Relaxed structures: Al5GaSb6

The amount of Si in Al5GaSb6 was varied, by putting it in place of one Al atom (site 2 of 3) in cells of 36 and 12 atoms. In each cell the atoms and the lattice relaxed.

Si substituting for Al (site 2 of 3) in Al5GaSb6 (Cm), 6.67% Si, relaxed in r2SCAN (VASP):
36
Lattice="-9.2626 -3.0856 0.0171 0.0169 -3.085 -9.2622 0.0029 -12.3513 0.0038" pbc="T T T"
Al 0.018 -9.272 -9.242
Ga -3.057 -6.171 -9.245
Sb -7.703 -16.962 -7.688
Sb -4.637 -13.904 -7.727
Sb -7.708 -10.793 -7.703
Sb -1.541 -10.819 -7.711
Sb -4.607 -7.71 -7.712
Sb -1.516 -4.621 -7.715
Al -6.188 -12.355 -6.172
Ga 0 -12.347 -6.169
Al -3.072 -9.262 -6.163
Al -6.147 -6.171 -6.158
Al -3.084 -3.101 -6.179
Al -9.247 -9.257 -6.148
Sb -7.716 -13.898 -4.618
Sb -1.548 -13.892 -4.636
Sb -4.63 -10.813 -4.636
Sb -7.705 -7.712 -4.612
Sb -1.526 -7.715 -4.614
Sb -4.619 -4.619 -4.606
Al -6.174 -15.429 -3.064
Al -9.243 -12.357 -3.061
Al -3.081 -12.337 -3.088
Ga -6.153 -9.265 -3.083
Al -3.077 -6.173 -3.072
Al -0.002 -3.088 -3.092
Sb -4.611 -13.882 -1.527
Sb -7.692 -10.802 -1.518
Sb -1.536 -10.804 -1.539
Sb -4.632 -7.715 -1.539
Sb -7.717 -4.627 -1.53
Sb -1.535 -4.632 -1.532
Al -9.253 -15.431 0.015
Si -6.18 -12.369 0.006
Al -3.097 -9.27 -0.011
Al -6.171 -6.171 0.012

Si substituting for Al (site 2 of 3) in Al5GaSb6 (Cm), 6.67% Si, relaxed in PBE (VASP):
36
Lattice="-9.3486 -3.1181 0.009 0.0089 -3.1176 -9.348 -0.0016 -12.4674 -0.001" pbc="T T T"
Al 0.007 -9.363 -9.331
Al -6.22 -9.348 -9.341
Ga -3.093 -6.236 -9.328
Sb -7.781 -17.131 -7.779
Sb -4.69 -14.041 -7.808
Sb -7.789 -10.902 -7.785
Sb -1.569 -10.92 -7.79
Sb -4.663 -7.794 -7.783
Sb -1.531 -4.663 -7.785
Al -6.251 -12.474 -6.238
Ga -0.012 -12.465 -6.228
Al -3.107 -9.352 -6.225
Al -9.339 -9.35 -6.215
Al -6.21 -6.233 -6.222
Al -3.118 -3.133 -6.236
Sb -7.792 -14.028 -4.668
Sb -1.577 -14.03 -4.678
Sb -4.675 -10.923 -4.691
Sb -7.788 -7.786 -4.67
Sb -1.546 -7.791 -4.663
Sb -4.668 -4.667 -4.654
Al -6.24 -15.576 -3.102
Al -9.337 -12.477 -3.1
Al -3.119 -12.456 -3.121
Ga -6.214 -9.354 -3.122
Al -3.106 -6.232 -3.106
Al -0.005 -3.119 -3.122
Sb -1.556 -10.909 -1.558
Sb -4.675 -7.785 -1.558
Sb -7.789 -4.678 -1.554
Sb -1.548 -4.681 -1.554
Sb -4.669 -14.014 -1.548
Sb -7.772 -10.913 -1.539
Al -9.338 -15.579 -0.001
Si -6.241 -12.485 -0.003
Al -3.127 -9.354 -0.016

Si substituting for Al (site 2 of 3) in Al5GaSb6 (Cm), 20% Si, relaxed in r2SCAN (VASP):
12
Lattice="-3.119 6.1574 -3.0765 3.0916 6.1529 3.095 6.2088 -3.0958 -3.0818" pbc="T T T"
Al 3.093 -0.014 -3.066
Ga 3.108 6.152 -3.069
Sb -1.557 7.705 -1.558
Sb 4.641 1.536 -1.513
Sb 1.513 4.625 -1.55
Sb 7.744 4.596 -1.506
Sb 4.647 7.68 -1.514
Si 3.082 3.084 -0.021
Al -0.007 6.174 0.011
Al 3.083 9.201 0.02
Sb 4.641 4.574 1.559
Al 3.096 6.143 3.083

Si substituting for Al (site 2 of 3) in Al5GaSb6 (Cm), 20% Si, relaxed in PBE (VASP):
12
Lattice="-3.141 6.2209 -3.1045 3.1313 6.2317 3.1358 6.2495 -3.1258 -3.1027" pbc="T T T"
Al 3.111 -0.009 -3.087
Al 6.25 3.12 -3.08
Ga 3.14 6.228 -3.088
Sb 1.529 4.671 -1.55
Sb -1.555 7.78 -1.577
Sb 4.667 1.56 -1.522
Sb 7.809 4.659 -1.502
Sb 4.696 7.78 -1.509
Si 3.112 3.124 -0.013
Al 3.124 9.317 0.042
Sb 4.686 4.633 1.582
Al 3.139 6.222 3.124
